Monoclinic Sc2InGa4AlAs8 from first principles

Sc2InGa4AlAs8 was modelled from In3Ga4AlN8 (Pm; itself made from GaN by substitution) by replacing N by As, then replacing 66.7% of the In by Sc in an ordered pattern.

Method
HSE06: hybrid DFT (VASP), gave the structure
r2SCAN: meta-GGA DFT (VASP), relaxed for itself

Computing times, on virtual CPUs of a shared AMD EPYC server
Method | k-points | One run
HSE06 (VASP) | 3×4×1 | 6.9 min on 16 CPUs
r2SCAN (VASP) | 4×7×2 | 4 min on 4 CPUs
SCAN (VASP) | 4×7×2 | 22 min on 1 CPU
mTASK (VASP) | 4×7×2 | 61 min on 1 CPU
M06-HF (VASP) | 2×4×1 | 11 min on 12 CPUs
G0W0@r2SCAN (VASP) | 2×4×1 | 23 min on 8 CPUs
evGW@r2SCAN (VASP) | 2×3×1 | 11 min on 16 CPUs
One run is the wall time to compute the 16-atom cell from scratch, at fixed geometry with those k-points, plus any analysis of its bands, orbitals and charges, which differs between methods. Semilocal runs correct the energies, forces and stresses of HSE06 (VASP) for a coarse k-mesh, and a single run's time leaves them out.

The HSE06 k-mesh is coarse, which can put its gap about 0.05 eV off.

Structure
The crystal is monoclinic (Pm). Its primitive cell in extended XYZ format, in Å:
16
Lattice="-0.0105 6.8327 0 0 0 4.1004 14.3131 -0.0175 0" pbc="T T T"
As 11.891 0.731 0
As 13.104 4.344 2.05
As 8.344 0.911 2.05
As 9.417 4.33 0
As 4.762 0.739 0
As 6.105 4.364 2.05
As 1.17 0.738 2.05
As 2.442 4.35 0
Al 8.352 3.444 2.05
Ga 13.085 6.79 2.05
Ga 9.484 -0.006 0
Ga 6 -0.002 2.05
Ga 2.361 6.797 0
Sc 11.863 3.392 0
Sc 4.857 3.397 0
In 1.193 3.37 2.05

Properties
Property | HSE06 | r2SCAN
Band gap (eV) | 1.20 | 0.84
Formation energy (eV/atom) | −0.570 | −0.564
Volume per atom (Å³) | 25.06 | 25.02

In HSE06 the gap is direct; the valence edge is mainly As p; the conduction edge is mainly Ga s and As s. evGW@r2SCAN tends to overestimate gaps. The self-consistent evGW@r2SCAN in the program VASP gives a band gap of 1.35 eV. M06-HF typically makes a semiconductor's gap 4.5 eV too wide. The hybrid M06-HF in the program VASP disagrees on the band gap, giving 5.74 eV. LDA in the program GPAW disagrees on the band gap, giving 0.35 eV.

Stability
At 0 K, the machine-learned potential PET-OMat-S finds no imaginary vibration in a supercell of 64 atoms. Its HSE06 energy of mixing from In3Ga4AlAs8 and Sc3Ga4AlAs8 in the Pm structure is +7 meV/atom.